Relaxed structures: Mn2ZnAl

A uniaxial stress strained Mn2ZnAl along [001]. Positive strain is tensile. The atoms and the rest of the lattice relaxed, so that the only stress is the imposed one.

Mn2ZnAl (P4/mmm), -1.6% uniaxial strain along [001], spin-polarized, relaxed in PBEsol (GPAW):
{"group": "P4/mmm", "cell": {"a": 2.722, "c": 6.862}, "sites": [["Al", "1d", 0.5, 0.5, 0.5], ["Mn", "2g", 0, 0, 0.25], ["Zn", "1c", 0.5, 0.5, 0]]}

Mn2ZnAl (P4/mmm), -0.8% uniaxial strain along [001], spin-polarized, relaxed in PBEsol (GPAW):
{"group": "P4/mmm", "cell": {"a": 2.714, "c": 6.918}, "sites": [["Al", "1d", 0.5, 0.5, 0.5], ["Mn", "2g", 0, 0, 0.25], ["Zn", "1c", 0.5, 0.5, 0]]}

Mn2ZnAl (P4/mmm), +0.8% uniaxial strain along [001], spin-polarized, relaxed in PBEsol (GPAW):
{"group": "P4/mmm", "cell": {"a": 2.699, "c": 7.029}, "sites": [["Al", "1d", 0.5, 0.5, 0.5], ["Mn", "2g", 0, 0, 0.2502], ["Zn", "1c", 0.5, 0.5, 0]]}

Mn2ZnAl (P4/mmm), +1.6% uniaxial strain along [001], spin-polarized, relaxed in PBEsol (GPAW):
{"group": "P4/mmm", "cell": {"a": 2.692, "c": 7.085}, "sites": [["Al", "1d", 0.5, 0.5, 0.5], ["Mn", "2g", 0, 0, 0.2504], ["Zn", "1c", 0.5, 0.5, 0]]}

Mn2ZnAl (P4/mmm), +1.6% uniaxial strain along [001], other dimensions held, spin-polarized, relaxed in PBEsol (GPAW):
{"group": "P4/mmm", "cell": {"a": 2.706, "c": 7.085}, "sites": [["Al", "1d", 0.5, 0.5, 0.5], ["Mn", "2g", 0, 0, 0.2503], ["Zn", "1c", 0.5, 0.5, 0]]}
